AgCu2Sn2 (C2/m)

The starting structure is that of Cu (I4/mmm), with 2/5 of the Cu replaced by Sn and 1/5 of the Cu replaced by Ag in one ordered arrangement.

Method
PBEsol: plane-wave DFT (VASP), gave the structure
PET-OMAD-S: machine-learned potential, relaxed for itself

Computing times, on virtual CPUs of a shared server
Method | k-points | One run
PBEsol (VASP) | 11×11×11 | 3.7 min on 4 CPUs
PET-OMAD-S | n/a | under 1 s on 1 CPU
One run is the wall time to compute the 5-atom cell from scratch, at fixed geometry with those k-points, plus any analysis of its bands, orbitals and charges, which differs between methods.

The density of states is a broadened average over interpolated bands, and can be 20% or more from the value at the Fermi level itself.

Structure
The crystal is monoclinic (C2/m). Its primitive cell in extended XYZ format, in Å:
5
Lattice="0 -3.3332 0 -4.3559 1.6666 -0.4218 -0.5591 1.6666 -6.1326" pbc="T T T"
Cu -1.18 0 -3.724
Cu -3.735 0 -2.83
Ag 0 0 0
Sn -3.045 1.667 -4.903
Sn -1.87 -1.667 -1.651

Properties
Property | Method and value
Formation energy (eV/atom) | PBEsol gives 0.061, PET-OMAD-S gives 0.055
Volume per atom (Å³) | PBEsol gives 17.65, PET-OMAD-S gives 17.54
Bulk modulus (GPa) | PET-OMAD-S gives 81
Density of states at E_F (states/eV per atom) | PBEsol gives 0.33

It has no band gap in PBEsol.

Stability
At 0 K, PET-OMAD-S finds a vibration that is very soft or unstable. In PBEsol it is unstable against its elements.